Relaxed structures: Tl2TeCl6

In Tl2TeCl6, every Tl atom was replaced by K, Rb or Cs. Each began in the structure of Tl2TeCl6, and the atoms and the lattice relaxed within its symmetry.

K2TeCl6 (Fm-3m), unstable to distortion according to a learned potential, relaxed in LDA (GPAW):
{"group": "Fm-3m", "cell": {"a": 9.749}, "sites": [["Cl", "24e", 0, 0, 0.2571], ["K", "8c", 0.25, 0.25, 0.25], ["Te", "4a", 0, 0, 0]]}

Rb2TeCl6 (Fm-3m), relaxed in LDA (GPAW):
{"group": "Fm-3m", "cell": {"a": 9.858}, "sites": [["Cl", "24e", 0, 0, 0.255], ["Rb", "8c", 0.25, 0.25, 0.25], ["Te", "4a", 0, 0, 0]]}

Cs2TeCl6 (Fm-3m), relaxed in LDA (GPAW):
{"group": "Fm-3m", "cell": {"a": 10.062}, "sites": [["Cl", "24e", 0, 0, 0.2508], ["Cs", "8c", 0.25, 0.25, 0.25], ["Te", "4a", 0, 0, 0]]}

K2TeCl6 (Fm-3m), held on the lattice of Tl2TeCl6, relaxed in LDA (GPAW):
{"group": "Fm-3m", "cell": {"a": 9.708}, "sites": [["Cl", "24e", 0, 0, 0.2578], ["K", "8c", 0.25, 0.25, 0.25], ["Te", "4a", 0, 0, 0]]}
